Relaxed structures: SrMgH4

In SrMgH4 at 2 GPa, every Mg atom was replaced by Ca or Cd. Each began in the structure of SrMgH4, and the atoms and the lattice relaxed at 2 GPa within its symmetry.

SrCaH4 (Cmc21), at 2 GPa, relaxed in PBE:
{"group": "Cmc2_1", "cell": {"a": 3.762, "b": 14.627, "c": 5.968}, "sites": [["Ca", "4a", 0, 0.0616, 0.5582], ["H", "4a", 0, 0.0739, 0.9353], ["H", "4a", 0, 0.1706, 0.2986], ["H", "4a", 0, 0.1968, 0.7371], ["H", "4a", 0, 0.4975, 0.7394], ["Sr", "4a", 0, 0.3307, 0.5144]]}

SrCdH4 (Cmc21), at 2 GPa, relaxed in PBE:
{"group": "Cmc2_1", "cell": {"a": 3.978, "b": 13.032, "c": 5.886}, "sites": [["Cd", "4a", 0, 0.0919, 0.5596], ["H", "4a", 0, 0.0439, 0.9734], ["H", "4a", 0, 0.1737, 0.2984], ["H", "4a", 0, 0.2003, 0.78], ["H", "4a", 0, 0.4349, 0.1401], ["Sr", "4a", 0, 0.3574, 0.5314]]}
